Relaxed structures: ScSe

Superlattices of ScSe and LuSe were built with (0001) interfaces. Each has n planes of Sc and then n of Lu, and n was varied. Each stands free: its atoms and lattice relaxed, so the two kinds of layer share one in-plane lattice. The two pure crystals are given unstrained, in the same structure.

ScSe (P63/mmc), relaxed in r2SCAN (VASP):
{"group": "P6_3/mmc", "cell": {"a": 3.826, "c": 12.922}, "sites": [["Sc", "4f", "1/3", "2/3", 0.6174], ["Se", "2a", 0, 0, 0], ["Se", "2c", "1/3", "2/3", 0.25]]}

ScSe (P63/mmc), relaxed in PBEsol (GPAW):
{"group": "P6_3/mmc", "cell": {"a": 3.763, "c": 12.815}, "sites": [["Sc", "4f", "1/3", "2/3", 0.6171], ["Se", "2a", 0, 0, 0], ["Se", "2c", "1/3", "2/3", 0.25]]}

LuScSe2 (P-6m2), 2 + 2 superlattice, relaxed in PBEsol (GPAW):
{"group": "P-6m2", "cell": {"a": 3.8, "c": 13.175}, "sites": [["Lu", "2i", "2/3", "1/3", 0.3629], ["Sc", "2h", "1/3", "2/3", 0.1282], ["Se", "1d", "1/3", "2/3", 0.5], ["Se", "1e", "2/3", "1/3", 0], ["Se", "2g", 0, 0, 0.2404]]}

LuScSe2 (P-3m1), 4 + 4 superlattice, relaxed in PBEsol (GPAW):
{"group": "P-3m1", "cell": {"a": 3.798, "c": 26.369}, "sites": [["Lu", "2d", "1/3", "2/3", 0.561], ["Lu", "2d", "1/3", "2/3", 0.6982], ["Sc", "2d", "1/3", "2/3", 0.0562], ["Sc", "2d", "1/3", "2/3", 0.1848], ["Se", "1a", 0, 0, 0], ["Se", "1b", 0, 0, 0.5], ["Se", "2c", 0, 0, 0.2406], ["Se", "2d", "1/3", "2/3", 0.3704], ["Se", "2d", "1/3", "2/3", 0.8795]]}

LuSe (P63/mmc), relaxed in r2SCAN (VASP):
{"group": "P6_3/mmc", "cell": {"a": 3.89, "c": 13.587}, "sites": [["Lu", "4f", "1/3", "2/3", 0.6171], ["Se", "2a", 0, 0, 0], ["Se", "2c", "1/3", "2/3", 0.25]]}

LuSe (P63/mmc), relaxed in PBEsol (GPAW):
{"group": "P6_3/mmc", "cell": {"a": 3.826, "c": 13.576}, "sites": [["Lu", "4f", "1/3", "2/3", 0.6177], ["Se", "2a", 0, 0, 0], ["Se", "2c", "1/3", "2/3", 0.25]]}
